Relaxed structures: Bi3SbTe6

The amount of As in Bi3SbTe6 was varied, by putting it in place of one Te atom (site 4 of 6) in cells of 30 and 10 atoms. In each cell the atoms and the lattice relaxed.

As substituting for Te (site 4 of 6) in Bi3SbTe6 (R3m), 5.56% As, relaxed in r2SCAN+D3(BJ) (VASP):
30
Lattice="0.0362 -7.5334 0.0121 -6.506 3.7981 0.0121 -2.1016 -1.2134 -20.6396" pbc="T T T"
Bi -6.417 -3.7 -18.686
Bi -2.085 -3.722 -18.698
Bi -4.268 0.049 -18.698
Te -2.062 -6.226 -16.946
Te -4.242 -2.45 -16.946
Te -6.424 1.327 -16.946
Te -4.275 -4.986 -14.034
Te -6.469 -1.21 -14.034
Te -2.138 -1.242 -14.046
Bi -6.442 -3.713 -12.299
Bi -4.292 0.034 -12.312
Bi -2.118 -3.741 -12.209
Te -2.091 -6.247 -10.259
Te -4.275 -2.464 -10.259
Te -6.439 1.319 -10.25
Bi -4.121 -4.898 -8.09
Bi -2.101 -1.384 -8.108
Bi -6.574 -1.106 -8.096
As -2.078 -3.718 -6.533
Te -4.259 0.056 -6.457
Te -6.406 -3.695 -6.445
Te -6.566 1.245 -3.762
Te -2.172 -6.269 -3.75
Te -4.334 -2.524 -3.75
Sb -4.335 -5.021 -2.085
Sb -2.183 -1.262 -2.094
Sb -6.51 -1.239 -2.082
Te -2.161 -3.766 -0.146
Te -6.48 -3.742 -0.113
Te -4.336 0.015 -0.126

As substituting for Te (site 4 of 6) in Bi3SbTe6 (R3m), 5.56% As, relaxed in rev-vdW-DF2 (VASP):
30
Lattice="0.0499 -7.5878 0.0106 -6.5463 3.8371 0.0106 -2.117 -1.2223 -20.3857" pbc="T T T"
Bi -6.445 -3.717 -18.421
Bi -2.094 -3.748 -18.428
Bi -4.292 0.056 -18.431
Te -2.06 -6.268 -16.653
Te -4.259 -2.459 -16.653
Te -6.455 1.351 -16.649
Te -4.296 -5.019 -13.95
Te -2.156 -1.258 -13.96
Te -6.515 -1.209 -13.949
Bi -6.478 -3.731 -12.188
Bi -4.322 0.035 -12.199
Bi -2.131 -3.769 -12.096
Te -2.102 -6.304 -10.142
Te -4.311 -2.477 -10.142
Te -6.476 1.339 -10.13
Bi -4.157 -4.939 -7.964
Bi -2.129 -1.403 -7.979
Bi -6.627 -1.113 -7.968
As -2.097 -3.75 -6.351
Te -6.451 -3.72 -6.306
Te -4.298 0.053 -6.316
Te -2.158 -6.294 -3.782
Te -4.331 -2.531 -3.782
Te -6.599 1.268 -3.799
Sb -4.337 -5.043 -2.092
Sb -2.178 -1.254 -2.1
Sb -6.522 -1.23 -2.089
Te -2.155 -3.783 -0.138
Te -6.496 -3.75 -0.106
Te -4.346 0.029 -0.117

As substituting for Te (site 4 of 6) in Bi3SbTe6 (R3m), 5.56% As, relaxed in LDA (CP2K):
30
Lattice="0.045 -7.4998 0.0087 -6.4726 3.7889 0.0087 -2.1025 -1.2139 -19.9244" pbc="T T T"
Bi -6.383 -3.682 -17.999
Bi -2.083 -3.711 -18.003
Bi -4.253 0.05 -18.008
Te -2.05 -6.202 -16.249
Te -4.223 -2.438 -16.249
Te -6.391 1.327 -16.247
Te -4.256 -4.966 -13.662
Te -6.448 -1.201 -13.659
Te -2.136 -1.247 -13.667
Bi -6.413 -3.696 -11.917
Bi -4.28 0.031 -11.926
Bi -2.113 -3.729 -11.824
Te -2.089 -6.242 -9.912
Te -4.278 -2.451 -9.912
Te -6.407 1.318 -9.903
Bi -4.113 -4.883 -7.776
Bi -2.114 -1.395 -7.787
Bi -6.565 -1.107 -7.778
As -2.085 -3.712 -6.185
Te -4.261 0.044 -6.151
Te -6.392 -3.686 -6.142
Te -6.528 1.248 -3.751
Te -2.132 -6.212 -3.732
Te -4.273 -2.503 -3.732
Sb -4.294 -4.988 -2.059
Sb -6.446 -1.221 -2.054
Sb -2.152 -1.235 -2.063
Te -6.425 -3.708 -0.109
Te -2.132 -3.74 -0.139
Te -4.296 0.027 -0.118

As substituting for Te (site 4 of 6) in Bi3SbTe6 (R3m), 16.7% As, relaxed in r2SCAN+D3(BJ) (VASP):
10
Lattice="-2.1385 -3.7041 0 2.1385 -3.7041 0 -2.1385 1.2347 20.2297" pbc="T T T"
Bi 0 -2.469 1.873
Te 0 -4.939 3.659
Te -2.139 -3.704 6.415
Bi 0 -2.469 8.254
Te -2.139 -1.235 10.233
Bi -2.139 -3.704 12.579
As 0 -2.469 13.993
Te -2.139 -1.235 16.283
Sb -2.139 -3.704 17.987
Te 0 -2.469 19.987

As substituting for Te (site 4 of 6) in Bi3SbTe6 (R3m), 16.7% As, relaxed in rev-vdW-DF2 (VASP):
10
Lattice="-2.1538 -3.7304 0 2.1538 -3.7304 0 -2.1538 1.2435 20.083" pbc="T T T"
Bi 0 -2.487 1.907
Te 0 -4.974 3.721
Te -2.154 -3.73 6.285
Bi 0 -2.487 8.156
Te -2.154 -1.243 10.143
Bi -2.154 -3.73 12.475
As 0 -2.487 13.921
Te -2.154 -1.243 16.125
Sb -2.154 -3.73 17.859
Te 0 -2.487 19.866

As substituting for Te (site 4 of 6) in Bi3SbTe6 (R3m), 16.7% As, relaxed in LDA (CP2K):
10
Lattice="-2.1281 -3.686 0 2.1281 -3.686 0 -2.1281 1.2287 19.6469" pbc="T T T"
Bi 0 -2.457 1.872
Te 0 -4.915 3.668
Te -2.128 -3.686 6.131
Bi 0 -2.457 7.983
Te -2.128 -1.229 9.928
Bi -2.128 -3.686 12.216
As 0 -2.457 13.637
Te -2.128 -1.229 15.739
Sb -2.128 -3.686 17.456
Te 0 -2.457 19.428
